Computed properties of Ge3Se2O4 (C2)

Ge3Se2O4 was built from SiO2 (P6222) by replacing 33.3% of the O by Se in an ordered pattern, then replacing Si by Ge.

How was it computed?
The geometry is from PBE (our DFT code, 420 eV cutoff) under symmetry constraints. Single-point runs followed with SCAN (VASP) and LDA (VASP). Values from the machine-learned potential MACE-MPA-0 follow a separate relaxation.

Computing times, on virtual CPUs of a shared Intel Xeon (Granite Rapids) server
Method | k-points | One run
PBE (our DFT code) | 6×6×5 | 2.4 min on 1 CPU
LDA (VASP) | 6×6×5 | not given
SCAN (VASP) | 6×6×5 | not given
MACE-MPA-0 | n/a | under 1 s on 1 CPU
One run is the wall time to compute the 9-atom cell from scratch, at fixed geometry with those k-points, plus any analysis of its bands, orbitals and charges, which differs between methods.

A machine-learned potential finds that this structure, once disturbed, distorts and gains at least 22 meV per atom.

Where are the atoms?
The crystal is monoclinic (C2). Its primitive cell in POSCAR format:
Ge3Se2O4
1.0
3.3412 5.1594 -0.0303
-6.1388 -0.3139 -0.0303
0.0354 -0.0614 6.0135
Se O Ge
2 4 3
Direct
0.712 0.8303 0.4049
0.1697 0.288 0.9284
0.857 0.6034 0.7772
0.7023 0.2977 0.1667
0.3966 0.143 0.5562
0.1745 0.8255 0.1667
0.5275 0.4725 0.6667
0.4763 0.016 0.3289
0.984 0.5237 0.0044

What does the calculation predict?
Property | Method and value
Band gap (eV) | PBE gives 1.01, SCAN gives 1.39, LDA gives 0.86
Formation energy (eV/atom) | PBE gives −1.030, MACE-MPA-0 gives −1.145
Volume per atom (Å³) | PBE gives 20.46, MACE-MPA-0 gives 20.62
Harmonic-mean electron mass (m_e) | PBE gives 0.320, LDA gives 0.303
Harmonic-mean hole mass (m_e) | LDA gives 1.52

In PBE the gap is indirect; the valence edge is mainly Se p; the conduction edge is mainly Ge s and Se p.

What is known of its stability?
At 0 K, MACE-MPA-0 finds it unstable, with imaginary vibration at the zone centre (down to 81i cm⁻¹).